Computed properties of AuCu2AsTe4 (I-42m)

This crystal was derived from AgCu2AsS4 (I-42m) by replacing S by Te, then replacing Ag by Au.

r2SCAN: meta-GGA DFT (our DFT code), gave the structure
HSE06: hybrid DFT (our DFT code), relaxed for itself
PBEsol: plane-wave DFT (our DFT code), relaxed for itself
PET-OMat-S: machine-learned potential, relaxed for itself

Computing times, on virtual CPUs of a shared AMD EPYC server
Method | k-points | One run
r2SCAN (our DFT code) | 9×9×9 | 3.8 min on 1 CPU
PBEsol (our DFT code) | 9×9×9 | 2.4 min on 1 CPU
MS-B86bl (VASP) | 9×9×9 | not given
r2SCAN+SOC (our DFT code) | 9×9×9 | 2 min on 6 CPUs
HSE03 (our DFT code) | 9×9×9 | 1.7 min on 16 CPUs
HSE06 (our DFT code) | 9×9×9 | 2 min on 16 CPUs
PET-OMat-S | n/a | under 1 s on 1 CPU
One run is the wall time to compute the 8-atom cell from scratch, at fixed geometry with those k-points, plus any analysis of its bands, orbitals and charges, which differs between methods.

HSE06 tends to make a metal's bands too wide and its moments too large, so a GGA is often nearer to measurement. The density of states is a broadened average over interpolated bands, and can be 20% or more from the value at the Fermi level itself.

The crystal is tetragonal (I-42m). Its primitive cell in POSCAR format:
AuCu2AsTe4
1.0
-3.0532 3.0532 5.951
3.0532 -3.0532 5.951
3.0532 3.0532 -5.951
Te Cu As Au
4 2 1 1
Direct
0.1158 0.6118 0
0.3882 0.3882 0.5039
0.6118 0.1158 0
0.8842 0.8842 0.4961
0.25 0.75 0.5
0.75 0.25 0.5
0.5 0.5 0
0 0 0

Property | r2SCAN | HSE06 | PBEsol | PET-OMat-S
Formation energy (eV/atom) | −0.036 | −0.093 | 0.025 | −0.036
Volume per atom (Å³) | 27.74 | 27.78 | 27.09 | 28.52
Bulk modulus (GPa) | n/a | n/a | 60 | 51
Density of states at E_F (states/eV per atom) | 0.28 | 0.07 | 0.35 | n/a
Shear modulus (GPa) | n/a | n/a | 18 | 14
Debye temperature from elasticity (K) | n/a | n/a | 180 | 162
Highest phonon at Γ (cm⁻¹) | 191 | n/a | 192 | 178

It has no band gap in r2SCAN. It has none in HSE03 or HSE06 either.

At 0 K, r2SCAN finds no imaginary vibration at the zone centre.